Relaxed structures: Ag2CuSn

A uniaxial stress strained Ag2CuSn along [010]. Positive strain is tensile. Indices refer to the conventional cell of the ordered crystal (Pm). The atoms and the rest of the lattice relaxed, so that the only stress is the imposed one.

Ag2CuSn (Pm), relaxed in PBE (VASP):
{"group": "Pm", "cell": {"a": 5.164, "b": 4.67, "c": 5.942, "beta": 90.26}, "sites": [["Ag", "1a", 0.1578, 0, 0.264], ["Ag", "1b", 0.3152, 0.5, 0.0007], ["Ag", "1b", 0.8249, 0.5, 0.2521], ["Ag", "1b", 0.8513, 0.5, 0.7396], ["Cu", "1a", 0.1619, 0, 0.7405], ["Cu", "1a", 0.6743, 0, 0.5068], ["Sn", "1a", 0.6671, 0, 0.9857], ["Sn", "1b", 0.3474, 0.5, 0.5106]]}

Ag2CuSn (Pm), +1.2% uniaxial strain along [010], relaxed in PBE (VASP):
{"group": "Pm", "cell": {"a": 5.142, "b": 4.726, "c": 5.908, "beta": 90.28}, "sites": [["Ag", "1a", 0.1584, 0, 0.2636], ["Ag", "1b", 0.3171, 0.5, 0.001], ["Ag", "1b", 0.8262, 0.5, 0.2516], ["Ag", "1b", 0.85, 0.5, 0.741], ["Cu", "1a", 0.1615, 0, 0.741], ["Cu", "1a", 0.6736, 0, 0.5059], ["Sn", "1a", 0.6672, 0, 0.9859], ["Sn", "1b", 0.346, 0.5, 0.5099]]}

Ag2CuSn (Pm), +2.4% uniaxial strain along [010], relaxed in PBE (VASP):
{"group": "Pm", "cell": {"a": 5.119, "b": 4.782, "c": 5.884, "beta": 90.3}, "sites": [["Ag", "1a", 0.1596, 0, 0.2626], ["Ag", "1b", 0.3191, 0.5, 0.0011], ["Ag", "1b", 0.8277, 0.5, 0.252], ["Ag", "1b", 0.8485, 0.5, 0.7428], ["Cu", "1a", 0.1596, 0, 0.7406], ["Cu", "1a", 0.6738, 0, 0.5054], ["Sn", "1a", 0.6672, 0, 0.9863], ["Sn", "1b", 0.3444, 0.5, 0.5093]]}

Ag2CuSn (Pm), +3.6% uniaxial strain along [010], relaxed in PBE (VASP):
{"group": "Pm", "cell": {"a": 5.097, "b": 4.838, "c": 5.862, "beta": 90.39}, "sites": [["Ag", "1a", 0.1602, 0, 0.2622], ["Ag", "1b", 0.3206, 0.5, 0.0018], ["Ag", "1b", 0.8289, 0.5, 0.2519], ["Ag", "1b", 0.8478, 0.5, 0.7441], ["Cu", "1a", 0.1586, 0, 0.7406], ["Cu", "1a", 0.6738, 0, 0.5044], ["Sn", "1a", 0.6665, 0, 0.9858], ["Sn", "1b", 0.3436, 0.5, 0.5091]]}

Ag2CuSn (Pm), +3.6% uniaxial strain along [010], other dimensions held, relaxed in PBE (VASP):
{"group": "Pm", "cell": {"a": 5.163, "b": 4.838, "c": 5.943, "beta": 90.26}, "sites": [["Ag", "1a", 0.1585, 0, 0.2632], ["Ag", "1b", 0.3179, 0.5, 0.0016], ["Ag", "1b", 0.8276, 0.5, 0.2514], ["Ag", "1b", 0.8494, 0.5, 0.7422], ["Cu", "1a", 0.1588, 0, 0.7393], ["Cu", "1a", 0.6762, 0, 0.5071], ["Sn", "1a", 0.6662, 0, 0.9856], ["Sn", "1b", 0.3454, 0.5, 0.5095]]}
